Relaxed structures: Ca2LaTaN4

In Ca2LaTaN4, one N atom in 16 (site 3 of 3) was replaced by Si or P. All runs used one cell of 32 atoms, in which the atoms and the lattice relaxed.

Ca2LaTaN4 (Pmn21), relaxed in r2SCAN+rVV10:
{"group": "Pmn2_1", "cell": {"a": 7.725, "b": 6.749, "c": 5.336}, "sites": [["Ca", "4b", 0.2467, 0.1661, 0.0083], ["La", "2a", 0, 0.3482, 0.5093], ["N", "2a", 0, 0.3928, 0.038], ["N", "2a", 0, 0.6818, 0.6175], ["N", "4b", 0.2188, 0.818, 0.0574], ["Ta", "2a", 0, 0.6816, 0.977]]}

Ca2LaTaN4 (Pmn21), relaxed in r2SCANh:
{"group": "Pmn2_1", "cell": {"a": 7.697, "b": 6.744, "c": 5.408}, "sites": [["Ca", "4b", 0.2469, 0.166, 0.0049], ["La", "2a", 0, 0.3502, 0.5066], ["N", "2a", 0, 0.3934, 0.0404], ["N", "2a", 0, 0.682, 0.6214], ["N", "4b", 0.2185, 0.8171, 0.0597], ["Ta", "2a", 0, 0.6812, 0.9756]]}

Si substituting for N (site 3 of 3) in Ca2LaTaN4 (Pmn21), 1 in 16, spin-polarized, relaxed in HSE06:
32
Lattice="-0.2625 6.7551 -5.6868 0.1194 -6.763 -5.696 -7.7504 0.2129 -5.7957" pbc="T T T"
La -7.694 -1.963 -14.461
Ca -5.927 1.228 -13.834
N -5.481 -1.157 -13.683
Ca -1.856 -1.031 -11.5
Ca -5.772 -1.069 -11.326
La -4.106 2.53 -11.318
N -2.058 1.357 -11.219
N -7.881 4.308 -11.205
N -6.26 1.373 -11.126
Si -6.24 -5.586 -10.934
N -3.739 -2.153 -10.725
Ta -3.818 -2.096 -8.803
Ca -2.042 1.146 -8.747
Ta -4.005 4.698 -8.682
Ca -6.005 1.294 -8.605
N -5.541 -1.157 -8.492
N -3.955 2.733 -8.384
N -2.187 -1.139 -8.236
N -2.3 5.532 -8.169
N -3.866 -3.937 -8.131
N -0.24 2.115 -7.658
Ta -0.276 -4.343 -6.063
Ca -5.626 -1.333 -6.093
La -3.766 2.497 -5.894
Ca -1.916 -0.989 -5.775
Ta -0.176 2.158 -5.751
N -0.128 -2.534 -5.428
N -1.855 1.313 -5.212
N -3.804 -2.016 -4.921
La 0.005 -2.497 -2.912
Ca -2.148 1.202 -2.87
N -0.197 2.366 -2.268

Si substituting for N (site 3 of 3) in Ca2LaTaN4 (Pmn21), 1 in 16, spin-polarized, relaxed in PBEsol:
32
Lattice="-0.3078 6.7666 -5.5271 0.1619 -6.7834 -5.5475 -7.7325 0.2594 -5.6408" pbc="T T T"
La -7.648 -1.895 -14.054
Ca -5.939 1.27 -13.474
N -5.437 -1.082 -13.331
Ca -1.796 -1.011 -11.166
Ca -5.725 -1.015 -11.004
La -4.117 2.539 -11.002
N -2.084 1.372 -10.895
N -7.895 4.363 -10.941
N -6.274 1.4 -10.814
Si -6.299 -5.663 -10.686
N -3.702 -2.125 -10.493
Ta -3.77 -2.072 -8.573
Ca -2.091 1.167 -8.428
Ca -6.037 1.312 -8.363
Ta -4.009 4.726 -8.403
N -5.487 -1.119 -8.284
N -3.999 2.752 -8.118
N -3.824 -3.947 -7.987
N -2.127 -1.127 -8.025
N -2.287 5.57 -7.969
N -0.235 2.109 -7.478
Ta -0.246 -4.344 -5.904
Ca -5.579 -1.335 -5.911
Ca -1.87 -0.987 -5.585
Ta -0.211 2.157 -5.571
La -3.88 2.485 -5.637
N -0.073 -2.508 -5.33
N -1.923 1.317 -5.109
N -3.748 -2.028 -4.803
La 0.042 -2.498 -2.812
Ca -2.168 1.196 -2.778
N -0.218 2.378 -2.262

Si substituting for N (site 3 of 3) in Ca2LaTaN4 (Pmn21), 1 in 16, spin-polarized, relaxed in r2SCAN:
32
Lattice="-0.2782 6.7666 -5.6633 0.1286 -6.7788 -5.6777 -7.7655 0.225 -5.7786" pbc="T T T"
La -7.701 -1.943 -14.403
Ca -5.947 1.239 -13.791
N -5.479 -1.136 -13.628
Ca -1.842 -1.03 -11.457
Ca -5.778 -1.053 -11.277
La -4.125 2.535 -11.275
N -2.071 1.361 -11.173
N -7.91 4.324 -11.184
N -6.287 1.378 -11.078
Si -6.281 -5.621 -10.914
N -3.736 -2.143 -10.702
Ta -3.817 -2.089 -8.778
Ca -2.071 1.155 -8.696
Ca -6.032 1.298 -8.576
Ta -4.017 4.713 -8.638
N -5.544 -1.148 -8.478
N -3.981 2.74 -8.349
N -2.185 -1.133 -8.202
N -3.867 -3.945 -8.134
N -2.303 5.548 -8.144
N -0.245 2.101 -7.63
Ca -5.631 -1.343 -6.081
Ta -0.266 -4.352 -6.046
La -3.813 2.493 -5.839
Ca -1.91 -0.987 -5.747
Ta -0.191 2.155 -5.72
N -0.115 -2.527 -5.439
N -1.881 1.314 -5.192
N -3.804 -2.013 -4.904
La 0.013 -2.51 -2.903
Ca -2.16 1.201 -2.851
N -0.202 2.371 -2.275

Si substituting for N (site 3 of 3) in Ca2LaTaN4 (Pmn21), 1 in 16, spin-polarized, relaxed in r2SCAN+rVV10:
32
Lattice="-0.3143 6.7784 -5.5969 0.1617 -6.797 -5.6196 -7.7394 0.2624 -5.7175" pbc="T T T"
La -7.649 -1.902 -14.246
Ca -5.955 1.263 -13.635
N -5.429 -1.093 -13.481
Ca -1.8 -1.019 -11.323
Ca -5.733 -1.018 -11.142
N -2.098 1.371 -11.064
La -4.136 2.56 -11.145
N -7.899 4.365 -11.082
N -6.295 1.397 -10.954
Si -6.298 -5.66 -10.805
N -3.701 -2.131 -10.61
Ta -3.779 -2.077 -8.69
Ca -2.096 1.16 -8.579
Ca -6.041 1.317 -8.479
Ta -4.014 4.74 -8.526
N -5.494 -1.116 -8.401
N -3.995 2.763 -8.246
N -3.846 -3.941 -8.077
N -2.143 -1.131 -8.118
N -2.293 5.574 -8.065
N -0.261 2.097 -7.551
Ta -0.248 -4.359 -5.989
Ca -5.582 -1.323 -6.015
Ca -1.868 -0.978 -5.666
La -3.86 2.5 -5.739
Ta -0.219 2.156 -5.645
N -0.084 -2.532 -5.395
N -1.919 1.324 -5.142
N -3.763 -2.004 -4.855
La 0.037 -2.521 -2.858
Ca -2.182 1.203 -2.804
N -0.218 2.381 -2.273

Si substituting for N (site 3 of 3) in Ca2LaTaN4 (Pmn21), 1 in 16, spin-polarized, relaxed in r2SCANh:
32
Lattice="-0.2794 6.7615 -5.6634 0.1302 -6.7726 -5.6766 -7.7565 0.2272 -5.778" pbc="T T T"
La -7.691 -1.942 -14.406
Ca -5.944 1.235 -13.782
N -5.471 -1.14 -13.626
Ca -1.845 -1.027 -11.453
Ca -5.772 -1.054 -11.275
La -4.123 2.54 -11.274
N -2.076 1.362 -11.189
N -7.898 4.323 -11.185
N -6.281 1.379 -11.081
Si -6.269 -5.605 -10.904
N -3.735 -2.143 -10.696
Ta -3.815 -2.088 -8.777
Ca -2.061 1.151 -8.71
Ca -6.021 1.302 -8.577
Ta -4.013 4.711 -8.642
N -5.536 -1.145 -8.473
N -3.971 2.742 -8.357
N -2.184 -1.135 -8.205
N -3.868 -3.937 -8.13
N -2.304 5.542 -8.14
N -0.25 2.1 -7.626
Ca -5.621 -1.329 -6.077
Ta -0.269 -4.349 -6.047
La -3.795 2.497 -5.85
Ca -1.905 -0.984 -5.746
Ta -0.191 2.154 -5.721
N -0.118 -2.534 -5.429
N -1.874 1.316 -5.186
N -3.798 -2.005 -4.903
La 0.012 -2.508 -2.894
Ca -2.161 1.201 -2.847
N -0.201 2.369 -2.271

P substituting for N (site 3 of 3) in Ca2LaTaN4 (Pmn21), 1 in 16, relaxed in HSE06:
32
Lattice="-0.2217 6.8064 -5.5412 0.1273 -6.8247 -5.5646 -7.7718 0.1915 -5.6216" pbc="T T T"
La -7.739 -2.081 -14.003
Ca -5.905 1.231 -13.638
N -5.516 -1.172 -13.422
Ca -1.825 -1.01 -11.149
La -4.059 2.519 -11.059
Ca -5.789 -1.061 -11.045
N -2 1.371 -10.866
P -6.091 -5.64 -10.821
N -6.223 1.369 -10.83
N -3.754 -2.087 -10.468
Ta -3.823 -2.098 -8.554
Ca -2.077 1.157 -8.419
Ta -4.009 4.725 -8.449
Ca -5.975 1.281 -8.324
N -5.553 -1.185 -8.206
N -3.965 2.767 -8.123
N -3.826 -3.997 -8.047
N -2.164 -1.164 -8.024
N -2.305 5.587 -7.965
N -0.163 2.132 -7.568
Ta -0.182 -4.472 -5.829
Ca -5.709 -1.348 -5.809
Ca -1.91 -1.042 -5.588
Ta -0.127 2.143 -5.65
La -3.734 2.573 -5.64
N -0.089 -2.606 -5.317
N -0.154 4.077 -5.29
N -1.801 1.274 -5.143
N -3.811 -2.08 -4.828
La -0.004 -2.473 -2.799
Ca -2.116 1.182 -2.783
N -0.187 2.318 -2.159

P substituting for N (site 3 of 3) in Ca2LaTaN4 (Pmn21), 1 in 16, relaxed in PBEsol:
32
Lattice="-0.3079 6.844 -5.372 0.214 -6.8644 -5.3986 -7.747 0.2904 -5.4518" pbc="T T T"
La -7.665 -1.981 -13.563
Ca -5.948 1.305 -13.204
N -5.442 -1.067 -13.047
Ca -1.739 -0.968 -10.772
Ca -5.714 -0.978 -10.693
La -4.095 2.586 -10.712
N -2.073 1.4 -10.568
N -7.932 4.391 -10.62
P -6.111 -5.67 -10.51
N -6.256 1.425 -10.514
N -3.698 -2.046 -10.209
Ta -3.758 -2.051 -8.297
Ta -4.026 4.801 -8.154
Ca -2.134 1.184 -8.111
Ca -6.02 1.348 -8.071
N -5.472 -1.097 -7.968
N -3.781 -3.979 -7.882
N -4.018 2.829 -7.876
N -2.075 -1.139 -7.808
N -2.302 5.658 -7.738
N -0.201 2.144 -7.367
Ta -0.142 -4.496 -5.649
Ca -5.614 -1.274 -5.586
Ta -0.179 2.151 -5.453
Ca -1.82 -1.019 -5.38
La -3.819 2.601 -5.4
N -0.017 -2.61 -5.19
N -1.885 1.296 -5.018
N -3.719 -2.053 -4.703
La 0.05 -2.478 -2.668
Ca -2.172 1.19 -2.664
N -0.228 2.328 -2.148

P substituting for N (site 3 of 3) in Ca2LaTaN4 (Pmn21), 1 in 16, relaxed in r2SCAN:
32
Lattice="-0.2516 6.8201 -5.5168 0.1519 -6.8418 -5.5445 -7.7899 0.2208 -5.6027" pbc="T T T"
La -7.741 -2.046 -13.949
Ca -5.937 1.249 -13.576
N -5.509 -1.143 -13.366
Ca -1.804 -1.002 -11.096
Ca -5.791 -1.039 -10.994
La -4.089 2.538 -11.014
N -7.957 4.302 -10.889
P -6.129 -5.656 -10.778
N -6.261 1.381 -10.787
N -2.033 1.381 -10.835
N -3.749 -2.071 -10.44
Ta -3.818 -2.083 -8.525
Ca -2.109 1.166 -8.379
Ta -4.03 4.75 -8.405
Ca -6.009 1.303 -8.295
N -5.547 -1.158 -8.182
N -3.997 2.784 -8.096
N -3.827 -3.995 -8.049
N -2.152 -1.157 -7.996
N -2.317 5.608 -7.93
N -0.181 2.122 -7.539
Ta -0.171 -4.484 -5.81
Ca -5.702 -1.332 -5.787
Ca -1.89 -1.037 -5.559
Ta -0.147 2.139 -5.619
La -3.771 2.58 -5.595
N -0.07 -2.609 -5.313
N -1.832 1.278 -5.12
N -3.8 -2.064 -4.812
La 0.009 -2.481 -2.778
Ca -2.141 1.186 -2.76
N -0.199 2.322 -2.164

P substituting for N (site 3 of 3) in Ca2LaTaN4 (Pmn21), 1 in 16, relaxed in r2SCAN+rVV10:
32
Lattice="-0.3621 6.8784 -5.4158 0.2624 -6.9059 -5.4519 -7.7302 0.3464 -5.5052" pbc="T T T"
La -7.609 -1.945 -13.705
Ca -5.975 1.342 -13.321
N -5.372 -1.02 -13.154
Ca -1.68 -0.953 -10.876
Ca -5.663 -0.939 -10.79
La -4.133 2.639 -10.808
N -2.121 1.423 -10.673
N -7.921 4.448 -10.72
P -6.138 -5.705 -10.597
N -6.301 1.452 -10.61
N -3.649 -2.039 -10.298
Ta -3.715 -2.04 -8.388
Ca -2.182 1.189 -8.192
Ta -4.034 4.856 -8.231
N -5.407 -1.048 -8.054
Ca -6.05 1.389 -8.148
N -3.768 -3.965 -7.954
N -2.035 -1.142 -7.874
N -4.051 2.88 -7.943
N -2.307 5.699 -7.805
N -0.244 2.142 -7.422
Ta -0.13 -4.521 -5.713
Ca -5.554 -1.229 -5.662
Ta -0.219 2.155 -5.509
La -3.86 2.641 -5.45
Ca -1.763 -1.004 -5.429
N 0.019 -2.642 -5.235
N -1.928 1.32 -5.055
N -3.677 -2.027 -4.735
La 0.083 -2.507 -2.697
Ca -2.219 1.203 -2.685
N -0.263 2.345 -2.156

P substituting for N (site 3 of 3) in Ca2LaTaN4 (Pmn21), 1 in 16, relaxed in r2SCANh:
32
Lattice="-0.2513 6.8169 -5.5121 0.1519 -6.8388 -5.5401 -7.7802 0.2207 -5.5979" pbc="T T T"
La -7.731 -2.048 -13.937
Ca -5.93 1.248 -13.563
N -5.499 -1.145 -13.356
Ca -1.801 -1.001 -11.087
Ca -5.782 -1.039 -10.984
La -4.084 2.538 -11.003
N -7.945 4.298 -10.879
P -6.123 -5.654 -10.768
N -6.255 1.382 -10.781
N -2.03 1.382 -10.828
N -3.744 -2.073 -10.43
Ta -3.812 -2.083 -8.52
Ca -2.105 1.165 -8.371
Ta -4.025 4.748 -8.399
Ca -6.002 1.301 -8.288
N -5.537 -1.159 -8.176
N -3.992 2.786 -8.089
N -3.823 -3.99 -8.038
N -2.15 -1.158 -7.991
N -2.315 5.604 -7.926
N -0.181 2.124 -7.532
Ta -0.173 -4.481 -5.807
Ca -5.694 -1.33 -5.782
Ca -1.888 -1.036 -5.553
Ta -0.148 2.139 -5.617
La -3.768 2.58 -5.591
N -0.071 -2.612 -5.308
N -1.829 1.28 -5.118
N -3.796 -2.064 -4.807
La 0.01 -2.481 -2.775
Ca -2.139 1.186 -2.757
N -0.2 2.322 -2.16
